Relaxed structures: Lu2TiO5

One point defect at a time was put into Lu2TiO5: O vacancy (site 2 of 3); Ti vacancy; Lu vacancy. The perfect cell has 32 atoms. Its lattice was held, and the atoms relaxed.

Lu2TiO5 (C2/c), relaxed in r2SCAN:
{"group": "C2/c", "cell": {"a": 11.419, "b": 5.196, "c": 7.389, "beta": 113.72}, "sites": [["Lu", "8f", 0.1395, 0.4892, 0.755], ["O", "4e", 0, 0.169, 0.75], ["O", "8f", 0.0741, 0.3188, 0.4583], ["O", "8f", 0.1704, 0.15, 0.1405], ["Ti", "4a", 0, 0, 0]]}

Lu2TiO5 (C2/c), relaxed in PBEsol:
{"group": "C2/c", "cell": {"a": 11.403, "b": 5.168, "c": 7.364, "beta": 113.72}, "sites": [["Lu", "8f", 0.139, 0.4888, 0.754], ["O", "4e", 0, 0.1691, 0.75], ["O", "8f", 0.0733, 0.3199, 0.4571], ["O", "8f", 0.1706, 0.1488, 0.141], ["Ti", "4a", 0, 0, 0]]}

A neutral O vacancy (site 2 of 3) in Lu2TiO5 (C2/c), 32-atom cell, relaxed in r2SCAN:
31
Lattice="5.7096 -2.5978 0.0095 2.7264 2.5978 6.7698 -2.9832 -5.1955 6.7603" pbc="T T T"
O 1.533 -0.79 0.98
O 4.96 -1.701 1.747
O 2.681 -3.327 2.43
O -0.528 -1.649 3.101
Ti 4.254 -2.56 3.307
O 3.272 -0.921 3.738
O 5.696 -1.832 4.411
Lu 1.866 0.094 5.024
Lu 1.873 -5.196 5.069
O 3.442 -3.505 5.09
Lu -0.643 -2.52 5.112
Lu 5.03 0.06 5.11
O 1.25 -1.804 5.783
O 3.702 -6.138 6.49
Ti 2.755 -2.68 6.65
O 1.716 -4.281 7.085
O 1.827 0.888 7.069
O 4.269 -3.388 7.679
Lu 6.084 -2.599 8.424
Lu 0.382 -5.238 8.477
Lu 3.555 -5.24 8.494
O 1.936 -1.703 8.465
Lu 3.524 -0.073 8.482
O -0.329 -3.391 9.268
O 2.222 -4.234 9.89
Ti 1.289 -2.529 10.051
O 5.964 -3.519 10.433
O 2.765 -1.805 11.109
O 0.487 -3.491 11.89
O 3.922 -4.474 12.598
Ti -0.185 -2.645 13.457

A neutral O vacancy (site 2 of 3) in Lu2TiO5 (C2/c), 32-atom cell, relaxed in PBEsol:
31
Lattice="5.7013 -2.5838 0.0118 2.7253 2.5838 6.7476 -2.9761 -5.1677 6.7358" pbc="T T T"
O 1.529 -0.776 0.989
O 4.962 -1.689 1.742
O 2.677 -3.305 2.413
O -0.537 -1.65 3.079
Ti 4.246 -2.549 3.298
O 3.273 -0.915 3.736
O 5.683 -1.838 4.414
Lu 1.875 -5.172 5.048
Lu 1.872 0.109 5.006
O 3.43 -3.488 5.07
Lu -0.64 -2.496 5.089
Lu 5.027 0.057 5.088
O 1.255 -1.789 5.76
O 3.694 -6.09 6.46
Ti 2.736 -2.68 6.631
O 1.842 0.877 7.048
O 1.716 -4.253 7.065
O 4.263 -3.363 7.65
Lu 6.083 -2.586 8.393
O 1.934 -1.698 8.427
Lu 0.388 -5.217 8.458
Lu 3.56 -5.216 8.464
Lu 3.52 -0.074 8.451
O -0.33 -3.381 9.25
O 2.222 -4.217 9.849
Ti 1.292 -2.516 10.024
O 5.959 -3.495 10.397
O 2.766 -1.794 11.074
O 0.502 -3.468 11.85
O 3.921 -4.453 12.559
Ti -0.178 -2.625 13.417

A neutral Ti vacancy in Lu2TiO5 (C2/c), 32-atom cell, spin-polarized, relaxed in r2SCAN:
{"group": "P-1", "cell": {"a": 6.273, "b": 7.747, "c": 9.033, "alpha": 110.18, "beta": 93.51, "gamma": 100.53}, "sites": [["Lu", "2i", 0.0972, 0.8136, 0.5548], ["Lu", "2i", 0.1464, 0.4435, 0.193], ["Lu", "2i", 0.3055, 0.059, 0.2842], ["Lu", "2i", 0.4469, 0.7186, 0.9527], ["O", "2i", 0.0308, 0.8929, 0.3479], ["O", "2i", 0.0335, 0.1955, 0.2385], ["O", "2i", 0.1623, 0.4868, 0.8416], ["O", "2i", 0.2057, 0.2529, 0.9561], ["O", "2i", 0.2463, 0.5881, 0.4452], ["O", "2i", 0.291, 0.2841, 0.5334], ["O", "2i", 0.3318, 0.9751, 0.0337], ["O", "2i", 0.3829, 0.0249, 0.6758], ["O", "2i", 0.4398, 0.6153, 0.1525], ["O", "2i", 0.4662, 0.3344, 0.2819], ["Ti", "1h", 0.5, 0.5, 0.5], ["Ti", "2i", 0.2752, 0.2541, 0.7349]]}

A neutral Ti vacancy in Lu2TiO5 (C2/c), 32-atom cell, spin-polarized, relaxed in PBEsol:
{"group": "P-1", "cell": {"a": 6.26, "b": 7.722, "c": 8.996, "alpha": 110.2, "beta": 93.6, "gamma": 100.66}, "sites": [["Lu", "2i", 0.0911, 0.81, 0.5525], ["Lu", "2i", 0.1479, 0.4402, 0.1909], ["Lu", "2i", 0.31, 0.0604, 0.2892], ["Lu", "2i", 0.4495, 0.7244, 0.9546], ["O", "2i", 0.0319, 0.8934, 0.3479], ["O", "2i", 0.0388, 0.1936, 0.2391], ["O", "2i", 0.1639, 0.4918, 0.8379], ["O", "2i", 0.2107, 0.2556, 0.9556], ["O", "2i", 0.245, 0.5867, 0.4451], ["O", "2i", 0.2928, 0.2842, 0.5342], ["O", "2i", 0.3343, 0.9792, 0.0392], ["O", "2i", 0.3777, 0.0215, 0.6748], ["O", "2i", 0.4363, 0.6199, 0.1537], ["O", "2i", 0.4657, 0.3358, 0.2811], ["Ti", "1h", 0.5, 0.5, 0.5], ["Ti", "2i", 0.2734, 0.2531, 0.7402]]}

A neutral Lu vacancy in Lu2TiO5 (C2/c), 32-atom cell, spin-polarized, relaxed in r2SCAN:
31
Lattice="5.7096 -2.5978 0.0095 2.7264 2.5978 6.7698 -2.9832 -5.1955 6.7603" pbc="T T T"
O 1.603 -0.641 1.024
O 4.823 -1.832 1.697
O -0.566 -1.723 3.185
Ti 4.121 -2.707 3.322
O 3.259 -1.027 3.715
O 0.016 -4.227 4.435
O 5.642 -2.048 4.458
Lu 1.84 -5.272 4.981
O 3.242 -3.53 4.964
Lu 5.087 -0.083 4.979
Lu 1.942 0.228 4.967
Lu -0.662 -2.244 5.366
O 1.291 -1.612 5.883
O 3.536 -6.085 6.317
O 3.785 -0.935 6.548
Ti 2.654 -2.715 6.681
Ti 2.788 -7.609 6.934
O 1.488 -4.122 6.893
O 1.954 0.861 7.077
O 4.374 -3.349 7.238
Lu 6.098 -2.723 8.26
Lu 0.597 -5.232 8.49
O 2.028 -1.734 8.498
Lu 3.564 0.049 8.526
O 5.391 -0.88 9.089
O 2.084 -4.166 9.847
O -0.146 -3.647 9.883
O 5.806 -3.599 10.229
Ti 1.395 -2.335 10.191
O 0.704 -3.502 11.974
O 3.953 -4.63 12.491
